Relaxed structures: Sc2PdCuAl4

Films of Sc2PdCuAl4 were cut with (010) or (110) faces. Each has the bulk's composition, and bare surfaces. Indices refer to the conventional cell of the ordered crystal (Amm2). The in-plane lattice was held at the bulk's, and all atoms relaxed.

Sc2PdCuAl4 (Amm2), relaxed in r2SCAN+rVV10:
{"group": "Amm2", "cell": {"a": 6.63, "b": 4.141, "c": 9.694}, "sites": [["Al", "4c", 0.2037, 0, 0.2873], ["Al", "4c", 0.3035, 0, 0.5634], ["Cu", "2b", 0.5, 0, 0.1326], ["Pd", "2a", 0, 0, 0.7182], ["Sc", "2a", 0, 0, 0.9985], ["Sc", "2b", 0.5, 0, 0.8531]]}

The (010) surface of Sc2PdCuAl4 (Amm2), 10.3 Å film, relaxed in r2SCAN:
40
Lattice="6.6453 0 0 0 9.7163 0 0 0 21.2604" pbc="T T F"
Al 2.023 0.654 6.449
Al 4.622 0.654 6.449
Al 1.355 7.578 6.444
Al 5.29 7.578 6.444
Pd 0 2.143 6.516
Sc 3.323 3.362 6.549
Sc 0 4.889 6.528
Cu 3.323 6.104 6.536
Al 1.341 2.801 8.55
Al 5.304 2.801 8.55
Sc 3.323 8.326 8.525
Sc 0 9.691 8.483
Cu 3.323 1.325 8.604
Al 2.018 5.48 8.551
Al 4.627 5.48 8.551
Pd 0 6.972 8.609
Al 2.011 0.613 10.63
Al 4.634 0.613 10.63
Pd 0 2.119 10.63
Sc 3.323 3.43 10.63
Sc 0 4.844 10.63
Cu 3.323 6.153 10.63
Al 1.36 7.678 10.63
Al 5.285 7.678 10.63
Cu 3.323 1.325 12.657
Al 1.341 2.801 12.71
Al 5.304 2.801 12.71
Al 2.018 5.48 12.709
Al 4.627 5.48 12.709
Pd 0 6.972 12.651
Sc 3.323 8.326 12.735
Sc 0 9.691 12.778
Pd 0 2.143 14.744
Sc 3.323 3.362 14.711
Sc 0 4.889 14.732
Cu 3.323 6.104 14.724
Al 2.023 0.654 14.811
Al 4.622 0.654 14.811
Al 1.355 7.578 14.816
Al 5.29 7.578 14.816

The (010) surface of Sc2PdCuAl4 (Amm2), 10.3 Å film, relaxed in PBEsol:
40
Lattice="6.6119 0 0 0 9.6795 0 0 0 21.2604" pbc="T T F"
Al 2.006 0.647 6.459
Al 4.606 0.647 6.459
Pd 0 2.145 6.534
Sc 0 4.868 6.55
Al 1.352 7.558 6.458
Al 5.26 7.558 6.458
Sc 3.306 3.345 6.565
Cu 3.306 6.072 6.554
Sc 3.306 8.287 8.53
Sc 0 9.664 8.49
Cu 3.306 1.311 8.609
Al 1.341 2.797 8.563
Al 5.271 2.797 8.563
Al 2.002 5.449 8.566
Al 4.61 5.449 8.566
Pd 0 6.95 8.615
Al 1.995 0.604 10.63
Al 4.617 0.604 10.63
Pd 0 2.115 10.63
Sc 3.306 3.411 10.63
Sc 0 4.833 10.63
Cu 3.306 6.127 10.63
Al 1.358 7.659 10.63
Al 5.253 7.659 10.63
Pd 0 6.95 12.645
Cu 3.306 1.311 12.651
Al 1.341 2.797 12.697
Al 5.271 2.797 12.697
Al 2.002 5.449 12.694
Al 4.61 5.449 12.694
Sc 3.306 8.287 12.731
Sc 0 9.664 12.77
Pd 0 2.145 14.726
Sc 3.306 3.345 14.695
Sc 0 4.868 14.711
Cu 3.306 6.072 14.706
Al 2.006 0.647 14.801
Al 4.606 0.647 14.801
Al 1.352 7.558 14.803
Al 5.26 7.558 14.803

The (010) surface of Sc2PdCuAl4 (Amm2), 10.3 Å film, relaxed in r2SCAN+rVV10:
40
Lattice="6.6311 0 0 0 9.6954 0 0 0 21.2604" pbc="T T F"
Al 1.354 7.564 6.447
Al 5.277 7.564 6.447
Al 2.017 0.651 6.453
Al 4.614 0.651 6.453
Pd 0 2.142 6.523
Sc 3.316 3.355 6.549
Sc 0 4.877 6.529
Cu 3.316 6.088 6.543
Sc 3.316 8.305 8.529
Sc 0 9.673 8.489
Cu 3.316 1.319 8.606
Al 1.341 2.795 8.554
Al 5.29 2.795 8.554
Al 2.013 5.466 8.556
Al 4.618 5.466 8.556
Pd 0 6.959 8.612
Al 2.006 0.611 10.63
Al 4.625 0.611 10.63
Pd 0 2.116 10.63
Sc 3.316 3.422 10.63
Sc 0 4.836 10.63
Cu 3.316 6.14 10.63
Al 1.358 7.663 10.63
Al 5.273 7.663 10.63
Pd 0 6.959 12.648
Cu 3.316 1.319 12.654
Al 1.341 2.795 12.706
Al 5.29 2.795 12.706
Al 2.013 5.466 12.705
Al 4.618 5.466 12.705
Sc 3.316 8.305 12.731
Sc 0 9.673 12.772
Pd 0 2.142 14.737
Sc 3.316 3.355 14.712
Sc 0 4.877 14.732
Cu 3.316 6.088 14.717
Al 2.017 0.651 14.807
Al 4.614 0.651 14.807
Al 1.354 7.564 14.813
Al 5.277 7.564 14.813

The (110) surface of Sc2PdCuAl4 (Amm2), 8.8 Å film, relaxed in r2SCAN:
40
Lattice="7.8345 0 0 0 9.7163 0 0 0 21.4375" pbc="T T F"
Al 2.493 7.623 6.54
Al 6.394 5.598 6.623
Sc 1.172 4.859 7.326
Pd 0.956 2.181 7.36
Sc 5.119 8.235 7.354
Cu 4.845 1.207 7.552
Al 4.037 5.53 7.834
Al 0.053 7.611 7.803
Al 3.303 2.951 8.128
Al 7.168 0.509 8.237
Sc 2.321 0.109 8.652
Sc 6.192 3.373 8.76
Cu 6.163 6.161 9.04
Pd 2.228 6.983 8.983
Al 1.087 2.817 9.741
Al 5.037 0.502 9.859
Al 0.487 5.462 10.044
Al 4.439 7.607 10.042
Cu 7.207 1.328 10.719
Pd 3.289 2.054 10.719
Sc 3.289 4.796 10.719
Sc 7.207 8.271 10.719
Al 6.092 5.462 11.394
Al 2.14 7.607 11.396
Al 1.542 0.502 11.578
Al 5.492 2.817 11.696
Cu 0.416 6.161 12.397
Pd 4.351 6.983 12.454
Sc 0.387 3.373 12.677
Sc 4.258 0.109 12.786
Al 7.246 0.509 13.201
Al 3.276 2.951 13.309
Al 2.542 5.53 13.603
Al 6.526 7.611 13.634
Cu 1.734 1.207 13.886
Pd 5.623 2.181 14.077
Sc 5.407 4.859 14.111
Sc 1.46 8.235 14.083
Al 0.185 5.598 14.815
Al 4.086 7.623 14.898

The (110) surface of Sc2PdCuAl4 (Amm2), 8.8 Å film, relaxed in PBEsol:
40
Lattice="7.7955 0 0 0 9.6795 0 0 0 21.4375" pbc="T T F"
Al 2.47 7.606 6.538
Al 6.352 5.552 6.629
Sc 1.167 4.851 7.34
Pd 0.929 2.193 7.392
Sc 5.084 8.197 7.367
Cu 4.811 1.19 7.557
Al 0.042 7.58 7.823
Al 4.006 5.505 7.858
Al 3.279 2.938 8.147
Al 7.13 0.497 8.243
Sc 2.306 0.117 8.653
Sc 6.164 3.348 8.76
Cu 6.13 6.129 9.041
Pd 2.215 6.969 8.984
Al 1.072 2.82 9.767
Al 5.003 0.493 9.872
Al 0.489 5.443 10.044
Al 4.42 7.584 10.043
Cu 7.171 1.312 10.719
Pd 3.273 2.058 10.719
Sc 3.273 4.785 10.719
Sc 7.171 8.237 10.719
Al 6.057 5.443 11.393
Al 2.126 7.584 11.394
Al 1.544 0.493 11.566
Al 5.474 2.82 11.671
Cu 0.416 6.129 12.396
Pd 4.331 6.969 12.454
Sc 0.383 3.348 12.678
Sc 4.24 0.117 12.784
Al 7.211 0.497 13.194
Al 3.267 2.938 13.291
Al 2.54 5.505 13.579
Al 6.505 7.58 13.615
Cu 1.735 1.19 13.881
Pd 5.617 2.193 14.046
Sc 5.379 4.851 14.098
Sc 1.463 8.197 14.07
Al 0.194 5.552 14.809
Al 4.076 7.606 14.9

The (110) surface of Sc2PdCuAl4 (Amm2), 8.8 Å film, relaxed in r2SCAN+rVV10:
40
Lattice="7.8177 0 0 0 9.6954 0 0 0 21.4375" pbc="T T F"
Al 2.477 7.606 6.537
Al 6.371 5.582 6.621
Sc 1.164 4.85 7.328
Pd 0.947 2.178 7.366
Sc 5.101 8.219 7.355
Cu 4.829 1.203 7.554
Al 4.022 5.518 7.842
Al 0.047 7.595 7.809
Al 3.292 2.945 8.134
Al 7.149 0.506 8.24
Sc 2.311 0.109 8.658
Sc 6.175 3.364 8.767
Cu 6.148 6.145 9.04
Pd 2.22 6.973 8.986
Al 1.082 2.812 9.745
Al 5.024 0.5 9.86
Al 0.486 5.451 10.046
Al 4.429 7.592 10.041
Cu 7.191 1.322 10.719
Pd 3.282 2.053 10.719
Sc 3.282 4.788 10.719
Sc 7.191 8.252 10.719
Al 6.078 5.451 11.392
Al 2.136 7.592 11.396
Al 1.541 0.5 11.577
Al 5.483 2.812 11.692
Cu 0.416 6.145 12.397
Pd 4.345 6.973 12.451
Sc 0.389 3.364 12.671
Sc 4.254 0.109 12.78
Al 7.233 0.506 13.197
Al 3.273 2.945 13.303
Al 2.542 5.518 13.596
Al 6.518 7.595 13.629
Cu 1.736 1.203 13.883
Pd 5.617 2.178 14.071
Sc 5.401 4.85 14.109
Sc 1.464 8.219 14.082
Al 0.194 5.582 14.816
Al 4.088 7.606 14.901
